Relaxed structures: La2Cl3Br3

Shear strain was applied to La2Cl3Br3 between [010] and [001]. The strain is the decrease of the right angle between them, in hundredths of a radian. Indices refer to the conventional cell of the ordered crystal (Pm). Only the atoms relaxed in the strained cells.

La2Cl3Br3 (Pm), +1.8% shear strain between [010] and [001], relaxed in PBEsol (VASP):
8
Lattice="0.0379 4.2135 6.588 -4.3759 -0.0394 0 -0.0696 -7.7339 0" pbc="T T T"
Br -0.036 -2.54 0.506
Cl -4.418 -5.747 2.03
La -2.223 -3.826 2.206
Br -2.198 -0.696 2.471
Br -4.399 -2.931 4.181
La -4.373 0.172 4.401
Cl -2.176 2.124 4.497
Cl -2.182 -0.834 6.06

La2Cl3Br3 (Pm), +3.6% shear strain between [010] and [001], relaxed in PBEsol (VASP):
8
Lattice="0.0758 4.2135 6.588 -4.3759 -0.0788 0 -0.1392 -7.7339 0" pbc="T T T"
Br -0.072 -2.54 0.505
Cl -4.46 -5.786 2.03
La -2.258 -3.844 2.206
Br -2.209 -0.717 2.471
Br -4.423 -2.97 4.181
La -4.37 0.131 4.402
Cl -2.164 2.104 4.496
Cl -2.177 -0.854 6.061

La2Cl3Br3 (Pm), +5.4% shear strain between [010] and [001], relaxed in PBEsol (VASP):
8
Lattice="0.1138 4.2135 6.588 -4.3759 -0.1181 0 -0.2088 -7.7339 0" pbc="T T T"
Br -0.108 -2.539 0.502
Cl -4.501 -5.823 2.031
La -2.293 -3.862 2.205
Br -2.219 -0.738 2.471
Br -4.446 -3.008 4.182
La -4.368 0.089 4.403
Cl -2.153 2.083 4.495
Cl -2.171 -0.874 6.063
